Monoclinic In2Sc3AlN6 from first principles

In2Sc3AlN6 was derived from Y2Sc3GaN6 (Pm; itself made from ScN by substitution) by replacing Y by In, then replacing Ga by Al.

How was it computed?
We optimised the atoms and lattice with plane-wave r2SCAN in VASP, keeping the symmetry. We then ran the hybrid HSE06 (VASP) on the result. For comparison we relaxed it with PBEsol (VASP).

Computing times, on virtual CPUs of a shared AMD EPYC server
Method | k-points | One run
r2SCAN (VASP) | 5×8×3 | 3.1 min on 2 CPUs
PBEsol (VASP) | 5×8×3 | 3 min on 1 CPU
LAK (VASP) | 5×8×3 | 3.5 min on 4 CPUs
LMBJ (VASP) | 5×8×3 | 14 min on 1 CPU
HSE06 (VASP) | 3×5×2 | 9.2 min on 16 CPUs
HSE12s (VASP) | 3×5×2 | 9 min on 16 CPUs
One run is the wall time to compute the 12-atom cell from scratch, at fixed geometry with those k-points, plus any analysis of its bands, orbitals and charges, which differs between methods. Semilocal runs correct the energies, forces and stresses of HSE06 (VASP) and HSE12s (VASP) for a coarse k-mesh, and a single run's time leaves them out.

The HSE06 k-mesh is coarse, which can put its gap about 0.05 eV off.

Where are the atoms?
Monoclinic, Pm (No. 6), with a = 5.524 Å, b = 3.187 Å, c = 7.752 Å, β = 90.1°
N 1a (0.652, 0, 0.146), 1b (0.178, 1/2, 0.153), 1a (0.001, 0, 0.508), 1b (0.826, 1/2, 0.838), 1b (0.500, 1/2, 0.509), 1a (0.343, 0, 0.842)
Sc 1a (0.000, 0, 0.002), 1b (0.169, 1/2, 0.672), 1a (0.666, 0, 0.673)
Al 1b (0.500, 1/2, 0.994)
In 1a (0.335, 0, 0.330), 1b (0.831, 1/2, 0.332)

What does the calculation predict?
Property | Method and value
Band gap (eV) | r2SCAN gives 1.67, HSE06 gives 2.41, PBEsol gives 1.20
Formation energy (eV/atom) | r2SCAN gives −1.245, PBEsol gives −1.141
Volume per atom (Å³) | r2SCAN gives 11.37, PBEsol gives 11.21
Mean static permittivity | PBEsol gives 43.6
Bulk modulus (GPa) | r2SCAN gives 209, PBEsol gives 205

In r2SCAN the gap is indirect; the valence edge is mainly N p; the conduction edge is mainly Sc d.

What is known of its stability?
At 0 K, PBEsol finds no imaginary vibration at the zone centre.